Tetragonal Au2ZnGeS4 from first principles

Au2ZnGeS4 was built from Au2ZnSnS4 (I-42m; itself made from Ag2ZnSnS4 by substitution) by replacing Sn by Ge.

How was it computed?
The geometry is from PBEsol (Quantum ESPRESSO, 60 Ry cutoff) under symmetry constraints. Single-point runs followed with the hybrid PBE0 (VASP). Values from LDA+U (VASP; U = 5 eV on Zn d) and the machine-learned potential PET-MAD-S 1.6 follow a separate relaxation.

Computing times, on virtual CPUs of a shared server
Method | k-points | One run
PBEsol (Quantum ESPRESSO) | 7×7×7 | 2.1 min on 8 CPUs
LDA+U (VASP) | 7×7×7 | not given
PBE0 (VASP) | 3×3×3 | not given
PET-MAD-S 1.6 | n/a | under 1 s on 1 CPU
One run is the wall time to compute the 8-atom cell from scratch, at fixed geometry with those k-points, plus any analysis of its bands, orbitals and charges, which differs between methods.

A machine-learned potential finds that this structure, once disturbed, distorts and gains at least 39 meV per atom. The formation energy's elemental references include the S8 molecule.

What does the calculation predict?
Band gap (eV): PBEsol gives 0.00, PBE0 gives 1.28
Formation energy (eV/atom): PBEsol gives −0.233, PET-MAD-S 1.6 gives −0.307
Volume per atom (Å³): PBEsol gives 20.73, LDA+U gives 20.09, PET-MAD-S 1.6 gives 20.97

It has no band gap in PBEsol.

What is known of its stability?
At 0 K, PET-MAD-S 1.6 finds it unstable, with imaginary vibration at the zone centre (down to 57i cm⁻¹).

Where are the atoms?
The crystal is tetragonal (I-42m). Its primitive cell in POSCAR format:
Au2ZnGeS4
1.0
-5.368 0 0
0 5.368 0
2.684 -2.684 -5.7552
S Zn Ge Au
4 1 1 2
Direct
0.858 0.858 0.2291
0.3711 0.3711 0.2291
0.6289 0.142 0.7709
0.142 0.6289 0.7709
0 0 0
0.5 0.5 0
0.75 0.25 0.5
0.25 0.75 0.5

Zn has 4 S at 2.35 Å; Ge has 4 S at 2.27 Å; Au has 4 S at 2.46 Å.